Relaxed structures: TiGe2

Films of TiGe2 were cut with (001) or (010) faces. Each has the bulk's composition, and bare surfaces. The in-plane lattice was held at the bulk's, and all atoms relaxed.

The (010) surface of TiGe2 (Fddd), 10.8 Å film, relaxed in PBE (GPAW):
15
Lattice="5.0664 0 0 -2.5332 4.4147 0 0 0 23.0607" pbc="T T F"
Ge -1.267 2.207 6.578
Ti 0 0 7.333
Ge 1.267 2.207 7.729
Ge 2.533 0 8.49
Ti -1.267 2.207 9.401
Ge 0 0 10.08
Ge 1.267 2.207 10.791
Ti 2.533 0 11.53
Ge -1.267 2.207 12.27
Ge 0 0 12.981
Ti 1.267 2.207 13.659
Ge 2.533 0 14.571
Ge -1.267 2.207 15.331
Ti 0 0 15.728
Ge 1.267 2.207 16.483
